AgIrCu (P4/nmm)

This crystal was built from RuIrCu (P4/nmm) by replacing Ru by Ag.

The geometry is from r2SCAN (our DFT code, 500 eV cutoff) under symmetry constraints. Values from PBEsol (our DFT code) follow a separate relaxation.

Computing times, on virtual CPUs of a shared AMD EPYC server
Method | k-points | One run
r2SCAN (our DFT code) | 15×15×4 | 59 s on 1 CPU
PBEsol (our DFT code) | 15×15×4 | 37 s on 1 CPU
OFR2 (VASP) | 15×15×4 | not given
rSCAN (GPAW) | 15×15×4 | not given
HSE06 (our DFT code) | 12×12×3 | 52 s on 6 CPUs
HISS+SOC (our DFT code) | 12×12×3 | 3.3 min on 16 CPUs
One run is the wall time to compute the 6-atom cell from scratch, at fixed geometry with those k-points, plus any analysis of its bands, orbitals and charges, which differs between methods.

The plasma energy is the unscreened one, from the bands' slopes on the Fermi surface, which was sampled on a fine grid of its own, and not on the k-mesh. It is not the plasmon's energy, which is shifted by transitions between bands. Among metals that have been measured, Drude fits to optical data mostly come within 10% of such values for simple and noble metals. They are up to about 40% lower for transition metals and their compounds, and lower still for strongly correlated ones. The mean over directions is a root mean square, and can be far from the value in any one direction: here the values in the basal plane and along c differ by a factor of up to 2.2. Spin-orbit coupling can matter with Ir: in tests on metals with 5d elements, it lowered the plasma energy by 5% typically and 17% at most. The resistivity is only the part that phonons cause in a perfect, ordered crystal, by the Boltzmann equation with harmonic phonons and no thermal expansion. In tests, half of 74 compounds measured 1.1 to 2 times r2SCAN's value, or 1.2 to 2.1 times PBEsol's, in part from their defects. A quarter measured more, carbides often several times as much, and a few about a third less than was computed. Spin-orbit coupling is left out, and can matter with Ir: in tests with Ta, W, Re, Ir and Pt, leaving it out put the resistivity 4 to 36% low. The mean over directions is the inverse of the mean conductivity, and is near a polycrystal's value.

The crystal is tetragonal (P4/nmm). Its primitive cell in POSCAR format:
AgIrCu
1.0
2.704 0 0
0 2.704 0
0 0 11.7061
Cu Ag Ir
2 2 2
Direct
0.5 0 0.4303
0 0.5 0.5697
0.5 0 0.0956
0 0.5 0.9044
0.5 0 0.72
0 0.5 0.28

Method | Formation energy (eV/atom) | Volume per atom (Å³) | Resistivity from phonons at 300 K (mean over directions), in μΩ cm | Drude plasma energy (mean over directions), in eV
r2SCAN | 0.261 | 14.26 | 20.4 | 6.17
PBEsol | 0.264 | 13.98 | 16.7 | 6.08

It has no band gap in r2SCAN, and the states at the Fermi level are mainly Ir d. It has none in HSE06 or HISS+SOC either.

At 0 K, r2SCAN finds no imaginary vibration in a supercell of 300 atoms. In r2SCAN it is unstable against its elements.